Relaxed structures: GaTe

A uniaxial stress strained GaTe along [010]. Positive strain is tensile. The atoms and the rest of the lattice relaxed, so that the only stress is the imposed one.

GaTe (C2/m), +1.5% uniaxial strain along [010], relaxed in r2SCAN+D3(BJ):
{"group": "C2/m", "cell": {"a": 17.459, "b": 4.147, "c": 10.544, "beta": 105.33}, "sites": [["Ga", "4i", 0.0634, 0, 0.0826], ["Ga", "4i", 0.1378, 0.5, 0.417], ["Ga", "4i", 0.2403, 0.5, 0.3009], ["Te", "4i", 0.0417, 0, 0.3255], ["Te", "4i", 0.1549, 0.5, 0.0517], ["Te", "4i", 0.1603, 0.5, 0.6748]]}

GaTe (C2/m), +1.5% uniaxial strain along [010], relaxed in rVV10:
{"group": "C2/m", "cell": {"a": 17.269, "b": 4.255, "c": 10.561, "beta": 102.81}, "sites": [["Ga", "4i", 0.064, 0, 0.0815], ["Ga", "4i", 0.1351, 0.5, 0.4189], ["Ga", "4i", 0.2421, 0.5, 0.297], ["Te", "4i", 0.0379, 0, 0.3294], ["Te", "4i", 0.1561, 0.5, 0.6803], ["Te", "4i", 0.1584, 0.5, 0.0466]]}

GaTe (C2/m), +3% uniaxial strain along [010], relaxed in r2SCAN+D3(BJ):
{"group": "C2/m", "cell": {"a": 17.297, "b": 4.208, "c": 10.542, "beta": 105.33}, "sites": [["Ga", "4i", 0.0639, 0, 0.0828], ["Ga", "4i", 0.138, 0.5, 0.4172], ["Ga", "4i", 0.2412, 0.5, 0.3005], ["Te", "4i", 0.0424, 0, 0.3259], ["Te", "4i", 0.1551, 0.5, 0.0516], ["Te", "4i", 0.1597, 0.5, 0.6747]]}

GaTe (C2/m), +3% uniaxial strain along [010], relaxed in rVV10:
{"group": "C2/m", "cell": {"a": 17.098, "b": 4.318, "c": 10.558, "beta": 102.77}, "sites": [["Ga", "4i", 0.0645, 0, 0.0817], ["Ga", "4i", 0.1352, 0.5, 0.419], ["Ga", "4i", 0.2431, 0.5, 0.2966], ["Te", "4i", 0.0384, 0, 0.3298], ["Te", "4i", 0.1554, 0.5, 0.6803], ["Te", "4i", 0.1587, 0.5, 0.0464]]}

GaTe (C2/m), +4.5% uniaxial strain along [010], relaxed in r2SCAN+D3(BJ):
{"group": "C2/m", "cell": {"a": 17.13, "b": 4.269, "c": 10.541, "beta": 105.38}, "sites": [["Ga", "4i", 0.0645, 0, 0.0831], ["Ga", "4i", 0.1383, 0.5, 0.4173], ["Ga", "4i", 0.2422, 0.5, 0.3002], ["Te", "4i", 0.0432, 0, 0.3262], ["Te", "4i", 0.1552, 0.5, 0.0515], ["Te", "4i", 0.159, 0.5, 0.6744]]}

GaTe (C2/m), +4.5% uniaxial strain along [010], relaxed in rVV10:
{"group": "C2/m", "cell": {"a": 16.922, "b": 4.38, "c": 10.554, "beta": 102.73}, "sites": [["Ga", "4i", 0.0651, 0, 0.082], ["Ga", "4i", 0.1353, 0.5, 0.4192], ["Ga", "4i", 0.2442, 0.5, 0.2961], ["Te", "4i", 0.0391, 0, 0.3302], ["Te", "4i", 0.1546, 0.5, 0.6802], ["Te", "4i", 0.1589, 0.5, 0.0462]]}

GaTe (C2/m), +4.5% uniaxial strain along [010], other dimensions held, relaxed in r2SCAN+D3(BJ):
{"group": "C2/m", "cell": {"a": 17.614, "b": 4.269, "c": 10.545, "beta": 105.36}, "sites": [["Ga", "4i", 0.0633, 0, 0.0832], ["Ga", "4i", 0.1391, 0.5, 0.4181], ["Ga", "4i", 0.2393, 0.5, 0.2989], ["Te", "4i", 0.0454, 0, 0.3288], ["Te", "4i", 0.1521, 0.5, 0.0511], ["Te", "4i", 0.1638, 0.5, 0.6767]]}

GaTe (C2/m), +4.5% uniaxial strain along [010], other dimensions held, relaxed in rVV10:
{"group": "C2/m", "cell": {"a": 17.437, "b": 4.38, "c": 10.563, "beta": 102.85}, "sites": [["Ga", "4i", 0.0641, 0, 0.0819], ["Ga", "4i", 0.136, 0.5, 0.4193], ["Ga", "4i", 0.2414, 0.5, 0.295], ["Te", "4i", 0.041, 0, 0.332], ["Te", "4i", 0.156, 0.5, 0.0457], ["Te", "4i", 0.1592, 0.5, 0.6815]]}
